Relaxed structures: HfPtSe4

The Hf and Pt atoms of HfPtSe4 were arranged in different patterns on the sites that they share. All patterns used one cell of 24 atoms with 8 of these sites, and the atoms and the lattice relaxed.

HfPtSe4 (P-1), relaxed in rev-vdW-DF2 (Quantum ESPRESSO):
{"group": "P-1", "cell": {"a": 3.743, "b": 7.242, "c": 11.24, "alpha": 81.75, "beta": 80.48, "gamma": 75.12}, "sites": [["Hf", "2i", 0.2401, 0.1472, 0.3743], ["Pt", "2i", 0.254, 0.621, 0.8708], ["Se", "2i", 0.1279, 0.1294, 0.6166], ["Se", "2i", 0.1414, 0.6214, 0.0972], ["Se", "2i", 0.3655, 0.1316, 0.1361], ["Se", "2i", 0.3887, 0.5802, 0.6401]]}

HfPtSe4 (P-1), relaxed in r2SCAN+D3(BJ) (VASP):
{"group": "P-1", "cell": {"a": 3.725, "b": 7.204, "c": 11.289, "alpha": 81.84, "beta": 80.55, "gamma": 75.07}, "sites": [["Hf", "2i", 0.2407, 0.1441, 0.3745], ["Pt", "2i", 0.2533, 0.6208, 0.8725], ["Se", "2i", 0.1279, 0.1313, 0.6139], ["Se", "2i", 0.1419, 0.621, 0.0959], ["Se", "2i", 0.3648, 0.1317, 0.1379], ["Se", "2i", 0.3854, 0.5844, 0.6441]]}

HfPtSe4 (P1), Cm order with 67% unlike pairs, relaxed in rev-vdW-DF2 (Quantum ESPRESSO):
24
Lattice="-6.179 1.8621 -1.0089 0.0035 7.46 0.002 -1.9411 -1.8678 -12.4743" pbc="T T T"
Se -4.006 1.86 -11.887
Se -4.004 5.59 -11.886
Pt -5.654 -0.004 -11.418
Pt -5.652 3.726 -11.417
Se -7.445 1.862 -11.29
Se -7.443 5.592 -11.289
Se -4.633 -0.005 -9.008
Se -4.631 3.725 -9.007
Hf -6.481 1.861 -8.905
Hf -6.479 5.591 -8.904
Se -2.142 1.864 -7.155
Se -2.14 5.594 -7.154
Se -6.126 1.86 -6.155
Se -6.124 5.59 -6.154
Pt -1.593 1.864 -4.675
Pt -1.591 5.594 -4.674
Se -3.384 3.73 -4.547
Se -3.382 7.46 -4.546
Se -0.569 1.862 -2.267
Se -0.568 5.592 -2.266
Hf -2.418 3.728 -2.163
Hf -2.416 7.458 -2.162
Se -4.259 1.864 -1.423
Se -4.258 5.594 -1.422

HfPtSe4 (P1), Cm order with 67% unlike pairs, relaxed in r2SCAN+D3(BJ) (VASP):
24
Lattice="-6.1611 1.8568 -1.0236 0.0015 7.432 0.0012 -1.9545 -1.859 -12.5341" pbc="T T T"
Se -4.009 1.856 -11.962
Se -4.008 5.572 -11.961
Pt -5.64 -0.001 -11.501
Pt -5.639 3.714 -11.5
Se -7.404 1.857 -11.322
Se -7.403 5.573 -11.321
Se -4.662 -0.002 -9.096
Se -4.661 3.714 -9.095
Hf -6.491 1.856 -8.929
Hf -6.49 5.572 -8.928
Se -2.149 1.858 -7.176
Se -2.148 5.574 -7.175
Se -6.113 1.856 -6.205
Se -6.112 5.572 -6.204
Pt -1.582 1.858 -4.721
Pt -1.581 5.574 -4.72
Se -3.346 3.716 -4.544
Se -3.345 7.432 -4.543
Se -0.606 1.857 -2.315
Se -0.605 5.573 -2.315
Hf -2.433 3.715 -2.151
Hf -2.433 7.431 -2.15
Se -4.254 1.858 -1.422
Se -4.253 5.574 -1.421

HfPtSe4 (P1), Cm order with 33% unlike pairs, relaxed in rev-vdW-DF2 (Quantum ESPRESSO):
24
Lattice="-6.9957 1.877 -0.2236 -0.0059 7.4862 -0.0041 -0.8198 -1.8649 -11.0565" pbc="T T T"
Se -3.044 1.888 -9.917
Se -3.047 5.631 -9.919
Hf -4.937 0.022 -9.82
Se -6.866 1.883 -9.779
Hf -4.94 3.765 -9.823
Se -6.869 5.626 -9.781
Se -4.857 0.016 -7.145
Hf -6.785 1.892 -7.106
Se -4.86 3.759 -7.147
Hf -6.788 5.635 -7.108
Se -1.686 1.879 -6.78
Se -1.689 5.622 -6.782
Se -6.485 1.874 -4.467
Se -6.487 5.617 -4.469
Pt -1.215 1.867 -4.221
Pt -1.218 5.61 -4.223
Se -2.886 3.737 -3.922
Se -2.889 7.48 -3.924
Se -1.027 1.868 -1.718
Se -1.03 5.611 -1.72
Se -4.423 1.866 -1.399
Pt -2.699 3.739 -1.419
Se -4.426 5.609 -1.401
Pt -2.702 7.482 -1.421

HfPtSe4 (P1), Cm order with 33% unlike pairs, relaxed in r2SCAN+D3(BJ) (VASP):
24
Lattice="-6.9588 1.8658 -0.2198 -0.0035 7.4504 -0.0026 -0.8093 -1.8585 -11.1045" pbc="T T T"
Se -3.052 1.869 -10.002
Se -3.054 5.594 -10.003
Hf -4.925 0.006 -9.857
Hf -4.926 3.731 -9.858
Se -6.833 1.867 -9.789
Se -6.835 5.592 -9.79
Se -4.819 0.007 -7.2
Se -4.821 3.732 -7.201
Hf -6.727 1.869 -7.133
Hf -6.728 5.594 -7.134
Se -1.643 1.865 -6.765
Se -1.645 5.59 -6.766
Se -6.45 1.868 -4.502
Se -6.452 5.593 -4.504
Pt -1.205 1.864 -4.22
Pt -1.207 5.589 -4.222
Se -2.864 3.726 -3.924
Se -2.865 7.451 -3.925
Se -1.024 1.865 -1.739
Se -1.026 5.59 -1.74
Se -4.395 1.863 -1.381
Pt -2.682 3.727 -1.442
Se -4.397 5.588 -1.383
Pt -2.684 7.452 -1.443
